Trigonal Au12InSi from first principles

Au12InSi was modelled from Au6Ga (R-3) by replacing Ga by Si, then replacing 50% of the Si by In in an ordered pattern.

The geometry is from PBEsol (VASP, 450 eV cutoff) under symmetry constraints. Single-point runs followed with the hybrid HSE06 (our DFT code). Values from the machine-learned potential PET-OMAD-S and r2SCAN (VASP) follow a separate relaxation.

Computing times, on virtual CPUs of a shared AMD EPYC server
Method | k-points | One run
PBEsol (VASP) | 6×6×6 | not given
v2-sregTM (VASP) | 6×6×6 | not given
r2SCAN (VASP) | 6×6×6 | not given
HSE06 (our DFT code) | 6×6×6 | 77 s on 16 CPUs
HSEsol (our DFT code) | 6×6×6 | 71 s on 16 CPUs
PET-OMAD-S | n/a | under 1 s on 1 CPU
One run is the wall time to compute the 14-atom cell from scratch, at fixed geometry with those k-points, plus any analysis of its bands, orbitals and charges, which differs between methods.

Optical values are for the mean permittivity over polarisations, from direct transitions, broadened by 0.1 eV or more, and lack excitons, local fields and phonons. They have a k-mesh of their own (8×8×8), which can leave them a few per cent off. Free electrons have Gaussian fillings of 0.2 eV here, and an assumed damping of 0.1 eV. In tests on known metals, the reflectance of orange or red light was typically 5 points off, but up to 30 in coloured ones such as copper and gold. In tests on known crystals, the index and extinction at 193 nm were typically 0.1 off, and at times 0.6. HSE06 tends to make a metal's bands too wide and its moments too large, so a GGA is often nearer to measurement. The density of states is a broadened average over interpolated bands, and can be 20% or more from the value at the Fermi level itself.

data_Au12InSi
_symmetry_space_group_name_H-M 'R-3'
_symmetry_Int_Tables_number 148
_cell_length_a 11.861
_cell_length_b 11.861
_cell_length_c 5.965
_cell_angle_alpha 90
_cell_angle_beta 90
_cell_angle_gamma 120
loop_
_atom_site_label
_atom_site_fract_x
_atom_site_fract_y
_atom_site_fract_z
In1 0 0 0
Si1 0 0 0.5
Au1 0.209 0.172 0.3409
Au2 0.0415 0.2522 0.1291

Property | Method and value
Formation energy (eV/atom) | PBEsol gives −0.003, PET-OMAD-S gives −0.004, r2SCAN gives 0.006
Volume per atom (Å³) | PBEsol gives 17.30, PET-OMAD-S gives 17.22, r2SCAN gives 18.25
Reflectance at 589 nm (%) | PBEsol gives 67.4, r2SCAN gives 74.5
Refractive index at 589 nm | PBEsol gives 1.46, r2SCAN gives 1.49
Extinction coefficient at 193 nm | PBEsol gives 1.72, r2SCAN gives 1.70
Bulk modulus (GPa) | PET-OMAD-S gives 136
Density of states within 0.4 eV of E_F (states/eV per atom) | PBEsol gives 0.28, HSE06 gives 0.22, r2SCAN gives 0.26

It has no band gap in PBEsol. It has none in HSE06 or HSEsol either.

At 0 K, PET-OMAD-S finds no imaginary vibration in a supercell of 28 atoms. Its PBEsol energy of mixing from Au6Si and Au6In in the R-3 structure is −17 meV/atom.